Computed properties of In4GaNSb4 (R3m)

This crystal was built from In4GaAsSb4 (R3m; itself made from InSb by substitution) by replacing As by N.

How was it computed?
r2SCAN: meta-GGA DFT (our DFT code), gave the structure
HSE06: hybrid DFT (our DFT code), relaxed for itself
PBEsol: plane-wave DFT (our DFT code), relaxed for itself

Computing times, on virtual CPUs of a shared AMD EPYC server
Method | k-points | One run
r2SCAN (our DFT code) | 7×7×7 | 2.5 min on 1 CPU
PBEsol (our DFT code) | 7×7×7 | 1.7 min on 1 CPU
revTPSS (VASP) | 7×7×7 | not given
HSE06 (our DFT code) | 7×7×7 | 80 s on 16 CPUs
One run is the wall time to compute the 10-atom cell from scratch, at fixed geometry with those k-points, plus any analysis of its bands, orbitals and charges, which differs between methods.

A machine-learned potential finds that this structure, once disturbed, distorts and gains at least 67 meV per atom. HSE06 tends to make a metal's bands too wide and its moments too large, so a GGA is often nearer to measurement. The density of states is a broadened average over interpolated bands, and can be 20% or more from the value at the Fermi level itself.

Where are the atoms?
{"space_group": "R3m (No. 160, hexagonal axes)", "abc_angstrom": [4.363, 4.363, 54.218], "angles": [90, 90, 120], "sites": [["Ga", "3a", 0, 0, 0.5953], ["N", "3a", 0, 0, 0.1518], ["In", "3a", 0, 0, 0.9971], ["In", "3a", 0, 0, 0.1913], ["In", "3a", 0, 0, 0.8103], ["In", "3a", 0, 0, 0.4034], ["Sb", "3a", 0, 0, 0.9451], ["Sb", "3a", 0, 0, 0.5468], ["Sb", "3a", 0, 0, 0.7574], ["Sb", "3a", 0, 0, 0.3514]]}

What does the calculation predict?
Formation energy (eV/atom): r2SCAN gives 0.024, HSE06 gives 0.078, PBEsol gives 0.145
Volume per atom (Å³): r2SCAN gives 29.79, HSE06 gives 29.69, PBEsol gives 29.29
Bulk modulus (GPa): PBEsol gives 48
Density of states at E_F (states/eV per atom): r2SCAN gives 0.16, HSE06 gives 0.13, PBEsol gives 0.21

It has no band gap in r2SCAN. It has none in HSE06 either.

What is known of its stability?
At 0 K, r2SCAN finds no imaginary vibration at the zone centre, though the machine-learned potential PET-MAD-S 1.6 finds it unstable against strain. In r2SCAN it is unstable against its elements.